Relaxed structures: CuSbSe2

Biaxial strain was applied to CuSbSe2 in the (001) plane. Positive strain is tensile. Indices refer to the conventional cell of the ordered crystal (Pnma). The atoms and the rest of the lattice relaxed, so that the only stress is the imposed one.

CuSbSe2 (Pnma), -1.5% biaxial strain in the (001) plane, relaxed in r2SCAN (VASP):
{"group": "Pnma", "cell": {"a": 6.297, "b": 3.933, "c": 15.262}, "sites": [["Cu", "4c", 0.249, 0.75, 0.6724], ["Sb", "4c", 0.2267, 0.25, 0.9378], ["Se", "4c", 0.127, 0.75, 0.8222], ["Se", "4c", 0.1299, 0.25, 0.596]]}

CuSbSe2 (Pnma), -1.5% biaxial strain in the (001) plane, relaxed in PBE (GPAW):
{"group": "Pnma", "cell": {"a": 6.366, "b": 3.985, "c": 15.257}, "sites": [["Cu", "4c", 0.2476, 0.25, 0.1706], ["Sb", "4c", 0.2279, 0.25, 0.9398], ["Se", "4c", 0.1304, 0.75, 0.8229], ["Se", "4c", 0.1323, 0.25, 0.5941]]}

CuSbSe2 (Pnma), +1.5% biaxial strain in the (001) plane, relaxed in r2SCAN (VASP):
{"group": "Pnma", "cell": {"a": 6.488, "b": 4.053, "c": 14.844}, "sites": [["Cu", "4c", 0.2492, 0.75, 0.671], ["Sb", "4c", 0.233, 0.25, 0.9389], ["Se", "4c", 0.1202, 0.75, 0.8242], ["Se", "4c", 0.1246, 0.25, 0.5993]]}

CuSbSe2 (Pnma), +1.5% biaxial strain in the (001) plane, relaxed in PBE (GPAW):
{"group": "Pnma", "cell": {"a": 6.559, "b": 4.106, "c": 14.812}, "sites": [["Cu", "4c", 0.2458, 0.25, 0.1692], ["Sb", "4c", 0.235, 0.25, 0.9413], ["Se", "4c", 0.1241, 0.75, 0.8248], ["Se", "4c", 0.1276, 0.25, 0.5975]]}

CuSbSe2 (Pnma), +3% biaxial strain in the (001) plane, relaxed in r2SCAN (VASP):
{"group": "Pnma", "cell": {"a": 6.584, "b": 4.112, "c": 14.613}, "sites": [["Cu", "4c", 0.248, 0.25, 0.1698], ["Sb", "4c", 0.2369, 0.25, 0.9399], ["Se", "4c", 0.1192, 0.75, 0.8251], ["Se", "4c", 0.1229, 0.25, 0.6009]]}

CuSbSe2 (Pnma), +3% biaxial strain in the (001) plane, relaxed in PBE (GPAW):
{"group": "Pnma", "cell": {"a": 6.656, "b": 4.167, "c": 14.576}, "sites": [["Cu", "4c", 0.2444, 0.25, 0.1683], ["Sb", "4c", 0.2388, 0.25, 0.9424], ["Se", "4c", 0.1218, 0.75, 0.826], ["Se", "4c", 0.1251, 0.25, 0.5996]]}

CuSbSe2 (Pnma), +3% biaxial strain in the (001) plane, other dimensions held, relaxed in r2SCAN (VASP):
{"group": "Pnma", "cell": {"a": 6.584, "b": 4.112, "c": 15.05}, "sites": [["Cu", "4c", 0.2469, 0.25, 0.1709], ["Sb", "4c", 0.2422, 0.25, 0.9345], ["Se", "4c", 0.1229, 0.75, 0.8234], ["Se", "4c", 0.1288, 0.25, 0.6014]]}

CuSbSe2 (Pnma), +3% biaxial strain in the (001) plane, other dimensions held, relaxed in PBE (GPAW):
{"group": "Pnma", "cell": {"a": 6.656, "b": 4.167, "c": 15.039}, "sites": [["Cu", "4c", 0.238, 0.25, 0.1691], ["Sb", "4c", 0.248, 0.25, 0.9362], ["Se", "4c", 0.1306, 0.75, 0.8237], ["Se", "4c", 0.1362, 0.25, 0.5988]]}
